Relaxed structures: ZnHfN2

Films of ZnHfN2 were cut with (10-10) or (11-20) faces. Each has the bulk's composition, and bare surfaces. Indices refer to the conventional cell of the ordered crystal (R-3m). The in-plane lattice was held at the bulk's, and all atoms relaxed.

ZnHfN2 (R-3m), relaxed in PBEsol (Quantum ESPRESSO):
{"group": "R-3m", "cell": {"a": 3.313, "c": 17.233}, "sites": [["Hf", "3b", 0, 0, 0.5], ["N", "6c", 0, 0, 0.1045], ["Zn", "3a", 0, 0, 0]]}

The (10-10) surface of ZnHfN2 (R-3m), 9.5 Å film, relaxed in r2SCAN (VASP):
40
Lattice="17.2917 0 0 0 3.3157 0 0 0 21.5755" pbc="T T F"
N 4.328 1.658 5.807
Zn 6.02 1.658 6.458
Hf 3.352 0 6.708
Hf 14.774 1.658 6.813
N 13.672 0 7.182
N 2.113 1.658 7.413
Zn 11.882 0 7.838
N 7.285 1.658 7.767
N 15.796 1.658 8.471
N 4.258 0 8.625
Zn 6.306 0 8.728
Zn 0.564 1.658 8.657
N 10.429 0 8.928
Hf 8.707 1.658 9.168
Hf 3.152 1.658 9.431
Hf 14.715 0 9.517
N 1.464 0 9.847
N 7.852 0 10.138
N 13.411 1.658 10.127
Zn 11.319 1.658 10.212
Zn 0.208 0 11.363
N 15.409 0 11.448
N 3.676 1.658 11.437
N 10.063 1.658 11.729
Hf 8.376 0 12.144
Hf 14.104 1.658 12.059
Hf 2.821 0 12.407
N 1.098 1.658 12.647
Zn 5.221 1.658 12.848
Zn 10.964 0 12.919
N 7.27 1.658 12.95
N 13.024 0 13.105
Zn 16.937 1.658 13.738
N 4.243 0 13.808
N 9.415 0 14.162
N 15.147 1.658 14.393
Hf 14.045 0 14.762
Hf 8.176 1.658 14.867
Zn 5.507 0 15.118
N 7.2 0 15.769

The (10-10) surface of ZnHfN2 (R-3m), 9.5 Å film, relaxed in PBEsol (Quantum ESPRESSO):
40
Lattice="17.2329 0 0 0 3.3127 0 0 0 21.5755" pbc="T T F"
N 4.311 1.656 5.799
Zn 5.981 1.656 6.482
Hf 3.342 0 6.712
Hf 14.736 1.656 6.815
N 13.631 0 7.197
N 2.105 1.656 7.425
N 7.275 1.656 7.75
Zn 11.864 0 7.881
N 15.767 1.656 8.477
N 4.264 0 8.624
Zn 6.305 0 8.709
Zn 0.568 1.656 8.664
N 10.4 0 8.944
Hf 8.693 1.656 9.172
Hf 3.152 1.656 9.438
Hf 14.679 0 9.514
N 1.478 0 9.859
N 7.814 0 10.129
N 13.363 1.656 10.111
Zn 11.293 1.656 10.227
Zn 0.196 0 11.349
N 3.674 1.656 11.446
N 15.359 0 11.464
N 10.01 1.656 11.717
Hf 8.337 0 12.137
Hf 14.042 1.656 12.061
Hf 2.796 0 12.403
N 1.089 1.656 12.631
Zn 10.921 0 12.911
Zn 5.183 1.656 12.866
N 7.225 1.656 12.952
N 12.955 0 13.099
Zn 16.857 1.656 13.694
N 4.214 0 13.826
N 9.384 0 14.15
N 15.091 1.656 14.378
Hf 13.985 0 14.76
Hf 8.147 1.656 14.863
Zn 5.508 0 15.093
N 7.178 0 15.776

The (11-20) surface of ZnHfN2 (R-3m), 13.2 Å film, relaxed in r2SCAN (VASP):
32
Lattice="6.0735 -0.0026 0 -1.8078 5.451 0 0 0 24.5524" pbc="T T F"
Zn -0.904 2.726 6.371
N 3.52 1.992 6.505
N 0.745 3.456 6.505
Hf 3.037 -0.001 6.733
Hf 2.133 2.724 7.939
Zn 0 0 8.114
N 1.707 0.59 8.135
N 2.559 4.859 8.135
Zn -0.904 2.726 9.743
N 3.452 2.147 9.784
N 0.814 3.301 9.784
Hf 3.037 -0.001 9.896
N 1.715 0.573 11.444
Hf 2.133 2.724 11.361
N 2.55 4.875 11.444
Zn 0 0 11.46
N 3.454 2.15 13.109
Zn -0.904 2.726 13.092
N 0.811 3.298 13.109
Hf 3.037 -0.001 13.191
Hf 2.133 2.724 14.656
Zn 0 0 14.81
N 1.718 0.576 14.769
N 2.548 4.873 14.769
N 3.463 2.133 16.417
Zn -0.904 2.726 16.438
N 0.803 3.315 16.417
Hf 3.037 -0.001 16.613
Hf 2.133 2.724 17.82
N 1.649 0.73 18.047
N 2.617 4.718 18.047
Zn 0 0 18.181

The (11-20) surface of ZnHfN2 (R-3m), 13.2 Å film, relaxed in PBEsol (Quantum ESPRESSO):
32
Lattice="6.0543 -0.0072 0 -1.8061 5.4461 0 0 0 24.5524" pbc="T T F"
Zn -0.903 2.723 6.42
N 3.508 1.993 6.514
N 0.74 3.446 6.514
Hf 3.027 -0.004 6.726
Hf 2.124 2.719 7.956
Zn 0 0 8.136
N 1.701 0.581 8.141
N 2.547 4.858 8.141
Zn -0.903 2.723 9.748
N 3.441 2.146 9.784
N 0.807 3.293 9.784
Hf 3.027 -0.004 9.89
N 1.707 0.57 11.446
Hf 2.124 2.719 11.37
N 2.542 4.869 11.446
Zn 0 0 11.467
N 3.445 2.146 13.106
Zn -0.903 2.723 13.085
N 0.803 3.293 13.106
Hf 3.027 -0.004 13.182
Hf 2.124 2.719 14.663
Zn 0 0 14.805
N 1.71 0.57 14.768
N 2.538 4.869 14.768
N 3.45 2.135 16.412
Zn -0.903 2.723 16.417
N 0.798 3.304 16.412
Hf 3.027 -0.004 16.596
Hf 2.124 2.719 17.826
N 1.643 0.723 18.038
N 2.605 4.716 18.038
Zn 0 0 18.132
